Relaxed structures: RhCoAl2

The Co and Rh atoms of RhCoAl2 were arranged in different patterns on the sites that they share. All patterns used one cell of 16 atoms with 8 of these sites, and the atoms and the lattice relaxed.

RhCoAl2 (Fm-3m), relaxed in PBEsol (VASP):
{"group": "Fm-3m", "cell": {"a": 5.812}, "sites": [["Al", "8c", 0.25, 0.25, 0.25], ["Co", "4a", 0, 0, 0], ["Rh", "4b", 0, 0, 0.5]]}

RhCoAl2 (P4/mmm), P4/mmm order with 67% unlike pairs, spin-polarized, relaxed in PBEsol (VASP):
{"group": "P4/mmm", "cell": {"a": 5.819, "c": 5.795}, "sites": [["Al", "8r", 0.2509, 0.2509, 0.257], ["Co", "1a", 0, 0, 0], ["Co", "1d", 0.5, 0.5, 0.5], ["Co", "2e", 0, 0.5, 0.5], ["Rh", "1b", 0, 0, 0.5], ["Rh", "1c", 0.5, 0.5, 0], ["Rh", "2f", 0, 0.5, 0]]}

RhCoAl2 (P4/mmm), P4/mmm order with 33% unlike pairs, spin-polarized, relaxed in PBEsol (VASP):
{"group": "P4/mmm", "cell": {"a": 2.91, "c": 5.776}, "sites": [["Al", "2h", 0.5, 0.5, 0.2366], ["Co", "1a", 0, 0, 0], ["Rh", "1b", 0, 0, 0.5]]}
